Relaxed structures: SnSiO4

The amount of N in SnSiO4 was varied, by putting it in place of one O atom (4-fold site) in cells of 48, 24 and 12 atoms. In each cell the atoms and the lattice relaxed.

N substituting for O (4-fold site) in SnSiO4 (Cmmm), 3.12% N, spin-polarized, relaxed in r2SCAN (our DFT code):
{"group": "Fmm2", "cell": {"a": 11.798, "b": 12.512, "c": 12.872}, "sites": [["N", "4a", 0, 0, 0.3394], ["O", "4a", 0, 0, 0.1586], ["O", "4a", 0, 0, 0.6624], ["O", "4a", 0, 0, 0.8388], ["O", "8b", 0.25, 0.25, 0.0892], ["O", "8b", 0.25, 0.25, 0.4113], ["O", "8c", 0, 0.249, 0.411], ["O", "8c", 0, 0.2496, 0.0886], ["O", "8d", 0.2478, 0, 0.8381], ["O", "8d", 0.2495, 0, 0.1608], ["O", "16e", 0.1246, 0.1405, 0.2502], ["O", "16e", 0.1251, 0.1099, 0.9993], ["O", "16e", 0.1251, 0.1402, 0.7497], ["O", "16e", 0.1257, 0.1101, 0.5018], ["Si", "8d", 0.1249, 0, 0.7509], ["Si", "8d", 0.127, 0, 0.2482], ["Si", "16e", 0.1252, 0.25, 0.5002], ["Sn", "4a", 0, 0, 0.5029], ["Sn", "4a", 0, 0, 0.9996], ["Sn", "8b", 0.25, 0.25, 0.2503], ["Sn", "8c", 0, 0.2492, 0.7495], ["Sn", "8d", 0.2499, 0, 0.9991]]}

N substituting for O (4-fold site) in SnSiO4 (Cmmm), 3.12% N, spin-polarized, relaxed in PBEsol (our DFT code):
{"group": "Fmm2", "cell": {"a": 11.829, "b": 12.555, "c": 12.889}, "sites": [["N", "4a", 0, 0, 0.3388], ["O", "4a", 0, 0, 0.159], ["O", "4a", 0, 0, 0.6622], ["O", "4a", 0, 0, 0.8384], ["O", "8b", 0.25, 0.25, 0.089], ["O", "8b", 0.25, 0.25, 0.4116], ["O", "8c", 0, 0.2491, 0.4113], ["O", "8c", 0, 0.2496, 0.0884], ["O", "8d", 0.2481, 0, 0.8379], ["O", "8d", 0.2496, 0, 0.1611], ["O", "16e", 0.1246, 0.1406, 0.2503], ["O", "16e", 0.1251, 0.1098, 0.9992], ["O", "16e", 0.1252, 0.1403, 0.7497], ["O", "16e", 0.1257, 0.1101, 0.5019], ["Si", "8d", 0.1249, 0, 0.7505], ["Si", "8d", 0.1268, 0, 0.2486], ["Si", "16e", 0.1252, 0.25, 0.5002], ["Sn", "4a", 0, 0, 0.5019], ["Sn", "4a", 0, 0, 0.9995], ["Sn", "8b", 0.25, 0.25, 0.2504], ["Sn", "8c", 0, 0.2491, 0.7496], ["Sn", "8d", 0.25, 0, 0.9991]]}

N substituting for O (4-fold site) in SnSiO4 (Cmmm), 12.5% N, spin-polarized, relaxed in SCAN (VASP):
12
Lattice="2.964 -3.2355 -3.1313 2.964 3.2355 -3.1313 2.964 -3.2355 3.1313" pbc="T T T"
Sn 5.928 -3.199 -3.131
O 2.964 -1.16 -3.131
O 5.928 -1.165 -3.131
Si 4.428 -0.006 -3.131
O 2.964 1.126 -3.131
Sn 2.964 3.198 -3.131
O 4.432 -3.223 -1.752
O 7.424 -3.223 -1.752
O 1.468 0.013 -1.379
O 4.46 0.013 -1.379
Si 4.464 -3.242 0
N 2.964 -2.073 0
